Computed properties of Ta6PdPt (Pm-3)

Ta6PdPt was built from Ta3Pt (Pm-3n) by replacing 50% of the Pt by Pd in an ordered pattern.

We optimised the atoms and lattice with plane-wave r2SCAN in VASP, keeping the symmetry. For comparison we relaxed it with the hybrid HSE06 (VASP), the machine-learned potential MACE-MPA-0 and SCAN (VASP).

Computing times, on virtual CPUs of a shared Intel Xeon server
Method | k-points | One run
r2SCAN (VASP) | 7×7×7 | not given
r2SCAN (GPAW) | 7×7×7 | 1.7 min on 8 CPUs
SCAN (VASP) | 7×7×7 | not given
mBEEF (VASP) | 7×7×7 | not given
N12-SX (VASP) | 6×6×6 | not given
HSE06 (VASP) | 6×6×6 | not given
MACE-MPA-0 | n/a | under 1 s on 1 CPU
PBEsol+DMFT (w2dynamics) | 8×8×8 | not given
One run is the wall time to compute the 8-atom cell from scratch, at fixed geometry with those k-points, plus any analysis of its bands, orbitals and charges, which differs between methods. N12-SX (VASP) takes its exact exchange from every second k-point along each axis. HSE06 (VASP) takes its exact exchange from every second k-point along each axis. DMFT's k-points and times are for primitive cells, which can have fewer atoms, and one run covers its bands and all the iterations of its loop.

HSE06 tends to make a metal's bands too wide and its moments too large, so a GGA is often nearer to measurement. The density of states is a broadened average over interpolated bands, and can be 20% or more from the value at the Fermi level itself. A review of the runs doubts the density of states, as the average over energy may be far from the value at the Fermi level itself, and can even change the other way.

The crystal is cubic (Pm-3). Its primitive cell in POSCAR format:
Ta6PdPt
1.0
5.1694 0 0
0 5.1694 0
0 0 5.1694
Ta Pd Pt
6 1 1
Direct
0.2504 0 0.5
0.7496 0 0.5
0.5 0.7496 0
0.5 0.2504 0
0 0.5 0.7496
0 0.5 0.2504
0 0 0
0.5 0.5 0.5

Property | r2SCAN | HSE06 | MACE-MPA-0 | SCAN
Formation energy (eV/atom) | −0.313 | −0.363 | −0.305 | −0.402
Volume per atom (Å³) | 17.27 | 17.11 | 17.06 | 16.79
Bulk modulus (GPa) | 231 | n/a | 258 | n/a
Density of states within 0.4 eV of E_F (states/eV per atom) | 0.93 | 0.72 | n/a | 0.90
Shear modulus (GPa) | 101 | n/a | 89 | n/a
Debye temperature from elasticity (K) | 318 | n/a | 299 | n/a

It has no band gap in r2SCAN, and the states at the Fermi level are mainly Ta d. It has none in N12-SX or HSE06 either. The force field EAM disagrees on the shear modulus, giving 50 GPa. Dynamical mean-field theory (PBEsol+DMFT in w2dynamics; U = 5.1 eV and J = 0.7 eV on Pd d) describes the paramagnet at 600 K. Such results depend on U and J. The paramagnet is a Fermi liquid. It has a mass enhancement of 1.0 and no large unscreened d moment.

At 0 K, PBEsol in the program VASP finds no imaginary vibration at the zone centre.